Relaxed structures: MgCdS2

In MgCdS2, one Mg atom in 8 was replaced by Cu, Zn or Au. All runs used one cell of 32 atoms, in which the atoms and the lattice relaxed.

Cu substituting for Mg in MgCdS2 (P-4m2), 1 in 8, spin-polarized, relaxed in HSE06:
{"group": "I-42m", "cell": {"a": 11.607, "c": 11.271}, "sites": [["Cd", "16j", 0.0002, 0.2473, 0.7566], ["Cu", "2a", 0, 0, 0], ["Mg", "2b", 0, 0, 0.5], ["Mg", "4c", 0, 0.5, 0], ["Mg", "8i", 0.2476, 0.2476, 0.5015], ["S", "8i", 0.1225, 0.1225, 0.894], ["S", "8i", 0.124, 0.124, 0.3787], ["S", "16j", 0.1226, 0.3724, 0.6198]]}

Cu substituting for Mg in MgCdS2 (P-4m2), 1 in 8, spin-polarized, relaxed in PBEsol:
{"group": "I-42m", "cell": {"a": 11.506, "c": 11.213}, "sites": [["Cd", "16j", 0.0009, 0.2467, 0.7558], ["Cu", "2a", 0, 0, 0], ["Mg", "2b", 0, 0, 0.5], ["Mg", "4c", 0, 0.5, 0], ["Mg", "8i", 0.2499, 0.2499, 0.5003], ["S", "8i", 0.1193, 0.1193, 0.892], ["S", "8i", 0.1248, 0.1248, 0.3786], ["S", "16j", 0.1234, 0.3729, 0.6209]]}

Cu substituting for Mg in MgCdS2 (P-4m2), 1 in 8, spin-polarized, relaxed in r2SCAN:
{"group": "I-42m", "cell": {"a": 11.594, "c": 11.249}, "sites": [["Cd", "16j", 0.0004, 0.2469, 0.7571], ["Cu", "2a", 0, 0, 0], ["Mg", "2b", 0, 0, 0.5], ["Mg", "4c", 0, 0.5, 0], ["Mg", "8i", 0.2479, 0.2479, 0.5012], ["S", "8i", 0.1216, 0.1216, 0.8948], ["S", "8i", 0.1241, 0.1241, 0.3788], ["S", "16j", 0.1226, 0.3723, 0.6198]]}

Zn substituting for Mg in MgCdS2 (P-4m2), 1 in 8, relaxed in HSE06:
{"group": "I-42m", "cell": {"a": 11.531, "c": 11.479}, "sites": [["Cd", "16j", 0.0002, 0.2486, 0.249], ["Mg", "2b", 0, 0, 0.5], ["Mg", "4c", 0, 0.5, 0], ["Mg", "8i", 0.2483, 0.2483, 0.0006], ["S", "8i", 0.121, 0.121, 0.8848], ["S", "8i", 0.1259, 0.1259, 0.3824], ["S", "16j", 0.1247, 0.3745, 0.6191], ["Zn", "2a", 0, 0, 0]]}

Zn substituting for Mg in MgCdS2 (P-4m2), 1 in 8, relaxed in PBEsol:
{"group": "I-42m", "cell": {"a": 11.466, "c": 11.367}, "sites": [["Cd", "16j", 0.0001, 0.2482, 0.2488], ["Mg", "2b", 0, 0, 0.5], ["Mg", "4c", 0, 0.5, 0], ["Mg", "8i", 0.2478, 0.2478, 0.0005], ["S", "8i", 0.1198, 0.1198, 0.8848], ["S", "8i", 0.1261, 0.1261, 0.3816], ["S", "16j", 0.1246, 0.3744, 0.6204], ["Zn", "2a", 0, 0, 0]]}

Zn substituting for Mg in MgCdS2 (P-4m2), 1 in 8, relaxed in r2SCAN:
{"group": "I-42m", "cell": {"a": 11.516, "c": 11.469}, "sites": [["Cd", "16j", 0.0001, 0.2483, 0.2488], ["Mg", "2b", 0, 0, 0.5], ["Mg", "4c", 0, 0.5, 0], ["Mg", "8i", 0.2481, 0.2481, 0.0006], ["S", "8i", 0.1204, 0.1204, 0.8856], ["S", "8i", 0.126, 0.126, 0.3826], ["S", "16j", 0.1246, 0.3745, 0.6191], ["Zn", "2a", 0, 0, 0]]}

Au substituting for Mg in MgCdS2 (P-4m2), 1 in 8, spin-polarized, relaxed in HSE06:
{"group": "I-42m", "cell": {"a": 11.687, "c": 11.246}, "sites": [["Au", "2a", 0, 0, 0], ["Cd", "16j", 0.0002, 0.249, 0.2434], ["Mg", "2b", 0, 0, 0.5], ["Mg", "4c", 0, 0.5, 0], ["Mg", "8i", 0.2438, 0.2438, 0.5027], ["S", "8i", 0.1224, 0.1224, 0.3769], ["S", "8i", 0.1302, 0.1302, 0.8904], ["S", "16j", 0.1222, 0.3726, 0.6192]]}

Au substituting for Mg in MgCdS2 (P-4m2), 1 in 8, spin-polarized, relaxed in PBEsol:
{"group": "I-42m", "cell": {"a": 11.619, "c": 11.143}, "sites": [["Au", "2a", 0, 0, 0], ["Cd", "16j", 0.0002, 0.2487, 0.7567], ["Mg", "2b", 0, 0, 0.5], ["Mg", "4c", 0, 0.5, 0], ["Mg", "8i", 0.2441, 0.2441, 0.5022], ["S", "8i", 0.1225, 0.1225, 0.3757], ["S", "8i", 0.1291, 0.1291, 0.8895], ["S", "16j", 0.1224, 0.3727, 0.6203]]}

Au substituting for Mg in MgCdS2 (P-4m2), 1 in 8, spin-polarized, relaxed in r2SCAN:
{"group": "I-42m", "cell": {"a": 11.685, "c": 11.222}, "sites": [["Au", "2a", 0, 0, 0], ["Cd", "16j", 0.0002, 0.2488, 0.243], ["Mg", "2b", 0, 0, 0.5], ["Mg", "4c", 0, 0.5, 0], ["Mg", "8i", 0.2435, 0.2435, 0.5027], ["S", "8i", 0.1223, 0.1223, 0.3769], ["S", "8i", 0.1304, 0.1304, 0.8903], ["S", "16j", 0.122, 0.3725, 0.6191]]}
